CsHgNO3Cl2 (P63/mmc)

The starting structure is a calculated one from the Open Quantum Materials Database.

Method
VASP relaxed the cell in r2SCAN, with PBE PAW potentials (N, O, Cl, Cs_sv, Hg), a 520 eV cutoff, Gaussian smearing of 0.02 eV. A copy was also relaxed with the hybrid HSE06 (VASP) and PBEsol (VASP).

Computing times, on virtual CPUs of a shared Intel Xeon server
Method | k-points | One run
r2SCAN (VASP) | 5×5×2 | not given
r2SCAN (GPAW) | 5×5×2 | 36 min on 8 CPUs
PBEsol (VASP) | 5×5×2 | not given
LAK (VASP) | 5×5×2 | not given
mTASK (VASP) | 5×5×2 | not given
HSE06 (VASP) | 2×2×1 | not given
HSE12s (VASP) | 3×3×1 | not given
One run is the wall time to compute the 16-atom cell from scratch, at fixed geometry with those k-points, plus any analysis of its bands, orbitals and charges, which differs between methods. Semilocal runs correct the energies, forces and stresses of HSE06 (VASP) for a coarse k-mesh, and a single run's time leaves them out.

A machine-learned potential finds that this structure, once disturbed, distorts and gains at least 6 meV per atom. Spin-orbit coupling is left out of the properties listed below, though the crystal holds Hg. The HSE06 k-mesh is coarse, which can put its gap about 0.1 eV off.

Structure
Hexagonal, P63/mmc (No. 194), with a = 5.936 Å, c = 11.417 Å
N 2d (2/3, 1/3, 1/4)
O 6h (0.4207, 0.2103, 1/4)
Cl 4f (1/3, 2/3, 0.0473)
Cs 2a (0, 0, 0)
Hg 2c (1/3, 2/3, 1/4)

Cs has 6 Cl at 3.47 Å; N has 3 O at 1.26 Å.

Properties
Band gap (eV): r2SCAN gives 3.45, HSE06 gives 4.65, PBEsol gives 2.91
Formation energy (eV/atom): r2SCAN gives −0.969, HSE06 gives −0.902, PBEsol gives −0.954
Volume per atom (Å³): r2SCAN gives 21.77, HSE06 gives 23.81, PBEsol gives 21.69
Harmonic-mean electron mass (m_e): r2SCAN gives 1.068, PBEsol gives 1.014
Highest TO phonon at Γ (cm⁻¹): PBEsol gives 1347

In r2SCAN the gap is direct; the valence edge is mainly O p; the conduction edge is mainly Cl p and Hg s. mTASK in the program VASP disagrees on the harmonic-mean electron mass, giving 2.074 m_e.

Experiment
The measured band gap is 3.1 eV (quoted by Lv et al., 2023), while HSE06 gives 4.65 eV.

Stability
At 0 K, PBEsol finds a vibration that is very soft or unstable.